Magnetic moments of Bi2Fe2Ni2O9 (P21/c)

The starting structure is that of Bi2Fe4O9 (Pbam), with the Fe on one of its sites replaced by Ni.

VASP relaxed the atoms and the lattice in PBE+U, with PBE PAW potentials (O, Fe_pv, Ni_pv, Bi), a 520 eV cutoff, Gaussian smearing of 0.05 eV, U = 5.3 eV on Fe d, U = 6.2 eV on Ni d and 3×3×4 k-points along the computed cell's own vectors. r2SCAN was run once at that geometry, with no U, from the same starting spins. The spins are collinear and spin–orbit coupling is left out, so no moment has an orbital part. An atom's moment is the part within a sphere round it, so the atoms' moments needn't add up to the cell's. In a test, such moments on V to Ni lay typically 0.2 to 0.4 μB from measured ordered moments. In a test, a search of spin orders like the one below ended with antiparallel spins for three in four known antiferromagnets, and with parallel ones for seven in eight ferromagnets.

Computing times, on virtual CPUs of a shared server
Method | k-points | Work | Runs | Total CPU time
PBE+U (VASP) | 3×3×4 | 1 cell of 30 atoms, relaxed | 19 | 24 h
r2SCAN (VASP) | 3×3×4 | 1 cell of 30 atoms, fixed geometry | 1 | 2.1 h
A total includes any relaxation, mostly from another method's geometry, and further runs for band edges, spin states, other properties or references, whose cells and meshes can differ.

A machine-learned potential finds that the relaxed structure, once disturbed, distorts and gains about 10 meV per atom or more. The PBE+U formation energy is against the pure elements, each relaxed by the same method but with no U on Fe or Ni. It includes the fitted corrections of Wang et al. (2021) that the Materials Project uses: −0.687 eV for each O, −2.256 eV for each Fe and −2.541 eV for each Ni. In a test on known compounds, such values lay typically 0.05 eV per atom from measured enthalpies, and over 0.18 in one case of ten. It doesn't show whether the crystal is stable against other compounds.

The crystal is monoclinic (P21/c). Its 30-atom cell in POSCAR format:
Bi2Fe2Ni2O9
1.0
8.0041 0 0.0416
0 8.5492 0
0.0312 0 6.0557
O Fe Ni Bi
18 4 4 4
Direct
0.5 0.5 0.5
0 0 0.5
0.8777 0.2878 0.2449
0.1228 0.7108 0.2468
0.3772 0.2108 0.7532
0.6223 0.7878 0.7551
0.1223 0.7122 0.7551
0.8772 0.2892 0.7532
0.6228 0.7892 0.2468
0.3777 0.2122 0.2449
0.639 0.0888 0.4934
0.361 0.9112 0.5066
0.139 0.4112 0.4934
0.861 0.5888 0.5066
0.6541 0.0603 0.9966
0.3459 0.9397 0.0034
0.1541 0.4397 0.9966
0.8459 0.5603 0.0034
0.0011 0.5004 0.2593
0.4989 0.0004 0.7407
0.9989 0.4996 0.7407
0.5011 0.9996 0.2593
0.8562 0.1601 0.5018
0.1438 0.8399 0.4982
0.3562 0.3399 0.5018
0.6438 0.6601 0.4982
0.6817 0.3181 0.0043
0.3183 0.6819 0.9957
0.1817 0.1819 0.0043
0.8183 0.8181 0.9957

Spin moments in μB, in the same order of atoms:
PBE+U: 0.00 0.00 0.18 −0.05 −0.05 0.18 −0.18 0.05 0.05 −0.18 0.15 −0.15 −0.15 0.15 0.00 0.00 0.00 0.00 4.27 4.27 −4.27 −4.27 2.04 −2.04 −2.04 2.04 0.01 −0.01 −0.01 0.01
r2SCAN: 0.00 0.00 0.22 −0.06 −0.06 0.22 −0.22 0.06 0.06 −0.22 0.15 −0.15 −0.15 0.15 0.00 0.00 0.00 0.00 4.04 4.04 −4.04 −4.04 1.81 −1.81 −1.81 1.81 0.01 −0.01 −0.01 0.01

Net spin moment of the 30-atom cell: PBE+U gives 0.00 μB, r2SCAN gives 0.00 μB
Formation energy: PBE+U gives −1.376 eV/atom
Volume: PBE+U gives 13.81 Å³ per atom

In PBE+U the state given has antiparallel spins that cancel, and a gap at the computed k-points. Its spins started with sizes of 5 μB on Fe and 1 μB on Ni. The crystal was first relaxed from a start with parallel spins, and two other patterns of signs were then tried at that geometry. The lower lay 131 meV per atom of Fe or Ni below the first state, so it was relaxed in its turn and is the one given. The first had parallel spins, with a net moment of 32.00 μB for this cell. An order that wasn't tried may lie lower. The relaxation kept the symmetry of the atoms and their starting spins. Any distortions of under 0.02 Å were then averaged out. The crystal started in the space group Pbam and ended in P21/c. That change may belong to this one state at 0 K, and need not be seen in a sample.